Relaxed structures: LiPt3CdZn3

One point defect at a time was put into LiPt3CdZn3: Zn vacancy (next to 2 Cd, 2 Li, 6 Pt and 2 Zn); Zn vacancy (next to 4 Cd, 4 Pt and 4 Zn). The perfect cell has 32 atoms. Its lattice was held, and the atoms relaxed.

LiPt3CdZn3 (P-4m2), relaxed in PBEsol:
{"group": "P-4m2", "cell": {"a": 3.774, "c": 8.161}, "sites": [["Cd", "1d", 0, 0, 0.5], ["Li", "1a", 0, 0, 0], ["Pt", "1b", 0.5, 0.5, 0], ["Pt", "2g", 0, 0.5, 0.7455], ["Zn", "1c", 0.5, 0.5, 0.5], ["Zn", "2g", 0, 0.5, 0.2226]]}

A neutral Zn vacancy (next to 2 Cd, 2 Li, 6 Pt and 2 Zn) in LiPt3CdZn3 (P-4m2), 32-atom cell, relaxed in PBEsol:
{"group": "Imm2", "cell": {"a": 7.548, "b": 7.548, "c": 16.322}, "sites": [["Cd", "4c", 0.239, 0, 0.4918], ["Cd", "4c", 0.2433, 0, 0.0044], ["Li", "4c", 0.2286, 0, 0.2608], ["Li", "4c", 0.2488, 0, 0.7477], ["Pt", "2a", 0, 0, 0.1296], ["Pt", "2a", 0, 0, 0.6185], ["Pt", "2b", 0, 0.5, 0.1181], ["Pt", "2b", 0, 0.5, 0.6243], ["Pt", "4d", 0, 0.2507, 0.7482], ["Pt", "4d", 0, 0.2599, 0.2521], ["Pt", "8e", 0.2442, 0.2382, 0.8766], ["Zn", "2a", 0, 0, 0.8593], ["Zn", "2b", 0, 0.5, 0.3656], ["Zn", "2b", 0, 0.5, 0.8595], ["Zn", "4d", 0, 0.2563, 0.4947], ["Zn", "4d", 0, 0.258, 0.0009], ["Zn", "8e", 0.2492, 0.2494, 0.1391]]}

A neutral Zn vacancy (next to 4 Cd, 4 Pt and 4 Zn) in LiPt3CdZn3 (P-4m2), 32-atom cell, relaxed in PBEsol:
{"group": "I-4m2", "cell": {"a": 7.548, "c": 16.322}, "sites": [["Cd", "8h", 0.225, 0.275, 0.25], ["Li", "8g", 0.2481, 0.2481, 0.5], ["Pt", "2a", 0, 0, 0], ["Pt", "2b", 0, 0, 0.5], ["Pt", "4f", 0, 0.5, 0.5047], ["Pt", "8i", 0, 0.2485, 0.6329], ["Pt", "8i", 0, 0.2504, 0.1194], ["Zn", "2d", 0, 0.5, 0.75], ["Zn", "4e", 0, 0, 0.2443], ["Zn", "8i", 0, 0.2511, 0.8844], ["Zn", "8i", 0, 0.2516, 0.3901]]}
